CrMo2B12 (Immm)

This crystal was derived from CrB4 (Immm) by replacing 66.7% of the Cr by Mo in an ordered pattern.

VASP relaxed the cell in PBEsol, with PBE PAW potentials (B, Cr_pv, Mo_sv), a 520 eV cutoff, Gaussian smearing of 0.1 eV. A copy was also relaxed with the machine-learned potential SevenNet-0.

Computing times, on virtual CPUs of a shared server
Method | k-points | One run
PBEsol (VASP) | 8×8×8 | 3.7 min on 2 CPUs
SevenNet-0 | n/a | under 1 s on 1 CPU
One run is the wall time to compute the 15-atom cell from scratch, at fixed geometry with those k-points, plus any analysis of its bands, orbitals and charges, which differs between methods.

The density of states is a broadened average over interpolated bands, and can be 20% or more from the value at the Fermi level itself. The properties listed below are for a state with no moment on Cr.

The crystal is orthorhombic (Immm). Its primitive cell in extended XYZ format, in Å:
15
Lattice="0 0 -4.8843 -5.6712 0 0 2.8356 4.3585 2.4422" pbc="T T T"
B -1.925 0 -3.973
B -1.968 2.939 0.948
B 0.868 1.419 -1.494
B -1.968 2.939 -0.948
B 0.868 1.419 -3.39
B -1.925 0 -0.911
B -3.746 0 -3.973
B -3.703 2.939 0.948
B -0.868 1.419 -1.494
B -3.703 2.939 -0.948
B -0.868 1.419 -3.39
B -3.746 0 -0.911
Cr 0 0 0
Mo 0 2.915 0
Mo -2.836 1.443 -2.442

Method | Formation energy (eV/atom) | Volume per atom (Å³) | Bulk modulus (GPa) | Density of states within 0.4 eV of E_F (states/eV per atom)
PBEsol | −0.237 | 8.05 | n/a | 0.12
SevenNet-0 | −0.245 | 8.30 | 247 | n/a

It has no band gap in PBEsol, and the states at the Fermi level are mainly Mo d, Cr d and B p.

At 0 K, SevenNet-0 finds no imaginary vibration in a supercell of 30 atoms. Its PBEsol energy of mixing from CrB4 and MoB4 in the Immm structure is +19 meV/atom.